NiBi2VO6 (R3)

The starting structure is that of BiNiO3 (R3), with the Ni on one of its sites replaced by V.

VASP relaxed the atoms and the lattice in PBE+U, with PBE PAW potentials (O, V_pv, Ni_pv, Bi), a 520 eV cutoff, Gaussian smearing of 0.05 eV, U = 3.25 eV on V d, U = 6.2 eV on Ni d and 5×5×5 k-points along the computed cell's own vectors. r2SCAN was run once at that geometry, with no U, from the same starting spins. The spins are collinear and spin–orbit coupling is left out, so no moment has an orbital part. An atom's moment is the part within a sphere round it, so the atoms' moments needn't add up to the cell's. In a test, such moments on V to Ni lay typically 0.2 to 0.4 μB from measured ordered moments. In a test, a search of spin orders like the one below ended with antiparallel spins for three in four known antiferromagnets, and with parallel ones for seven in eight ferromagnets.

Computing times, on virtual CPUs of a shared Intel Xeon server
Method | k-points | Work | Runs | Total CPU time
PBE+U (VASP) | 5×5×5 | 1 cell of 10 atoms, relaxed | 14 | 9.1 h
r2SCAN (VASP) | 5×5×5 | 1 cell of 10 atoms, fixed geometry | 1 | 20 min
A total includes any relaxation, mostly from another method's geometry, and further runs for band edges, spin states, other properties or references, whose cells and meshes can differ.

The PBE+U formation energy is against the pure elements, each relaxed by the same method but with no U on V or Ni. It includes the fitted corrections of Wang et al. (2021) that the Materials Project uses: −0.687 eV for each O, −1.700 eV for each V and −2.541 eV for each Ni. In a test on known compounds, such values lay typically 0.05 eV per atom from measured enthalpies, and over 0.18 in one case of ten. It doesn't show whether the crystal is stable against other compounds.

The crystal is trigonal, R3 (No. 146, hexagonal axes), with a = 5.611 Å, c = 13.857 Å. These and the sites are of the conventional cell, and the computed one has 10 atoms.

Element | Site | Position | Spin moment in PBE+U (μB) | Spin moment in r2SCAN (μB)
O | 9b | 0.2340, 0.3291, 0.0912 | 0.00 | 0.00
O | 9b | 0.0271, 0.4341, 0.2539 | 0.02 | 0.02
V | 3a | 0, 0, 0.4920 | 1.08 | 1.19
Ni | 3a | 0, 0, 0.9906 | 1.78 | 1.65
Bi | 3a | 0, 0, 0.7107 | 0.00 | 0.01
Bi | 3a | 0, 0, 0.2147 | 0.01 | 0.01

Property | Method and value
Net spin moment of the 10-atom cell | PBE+U gives 3.00 μB, r2SCAN gives 3.00 μB
Formation energy | PBE+U gives −1.809 eV/atom
Volume | PBE+U gives 12.59 Å³ per atom

In PBE+U the state given has parallel spins, and a gap at the computed k-points. Its spins started with sizes of 3 μB on V and 3 μB on Ni. The crystal was first relaxed from a start with parallel spins, and two other patterns of signs were then tried at that geometry. The first state is the one given. The nearest other had antiparallel spins that cancel, and lay 1 meV per atom of Ni or V above it. So small a difference leaves the true order open. The relaxation kept the symmetry of the atoms and their starting spins. Any distortions of under 0.02 Å were then averaged out.